Computed properties of Ag2InAlO4 (P-1)

This crystal was built from Cu2InAlO4 (C2/m; itself made from CuInO2 by substitution) by replacing Cu by Ag, then rearranging the Al and In atoms into a pattern of space group P-1.

Method
PBE: plane-wave DFT (VASP), gave the structure
SevenNet-l3i5: machine-learned potential, relaxed for itself

Computing times, on virtual CPUs of a shared server
Method | k-points | One run
PBE (VASP) | 3×3×3 | 4.8 min on 2 CPUs
SevenNet-l3i5 | n/a | 1.1 s on 1 CPU
One run is the wall time to compute the 24-atom cell from scratch, at fixed geometry with those k-points, plus any analysis of its bands, orbitals and charges, which differs between methods.

Structure
data_Ag2InAlO4
_symmetry_space_group_name_H-M 'P-1'
_symmetry_Int_Tables_number 2
_cell_length_a 6.308
_cell_length_b 6.508
_cell_length_c 8.198
_cell_angle_alpha 74.35
_cell_angle_beta 79.27
_cell_angle_gamma 89.93
loop_
_atom_site_label
_atom_site_fract_x
_atom_site_fract_y
_atom_site_fract_z
O1 0.0816 0.3396 0.0784
O2 0.5939 0.6661 0.2247
O3 0.2043 0.6587 0.5835
O4 0.2416 0.3339 0.4358
O5 0.6256 0.3331 0.1101
O6 0.0441 0.6597 0.2538
Al1 0.1566 0.4994 0.8314
In1 0.5 0.5 0.5
Ag1 0.7636 0.0044 0.4956
Ag2 0.4005 0.0004 0.8332
Ag3 0.0765 0.9998 0.1662
In2 0.328 0.4994 0.1635
Al2 0 0.5 0.5

Al has 6 O at 1.94 to 1.98 Å; In has 6 O at 2.17 to 2.22 Å.

Properties
Property | PBE | SevenNet-l3i5
Band gap (eV) | 0.80 | n/a
Formation energy (eV/atom) | −1.478 | −1.468
Volume per atom (Å³) | 13.25 | 13.30
Bulk modulus (GPa) | n/a | 127
Harmonic-mean electron mass (m_e) | 0.349 | n/a

In PBE the gap is indirect; the valence edge is mainly Ag d and O p.

Stability
At 0 K, SevenNet-l3i5 finds no imaginary vibration at the zone centre.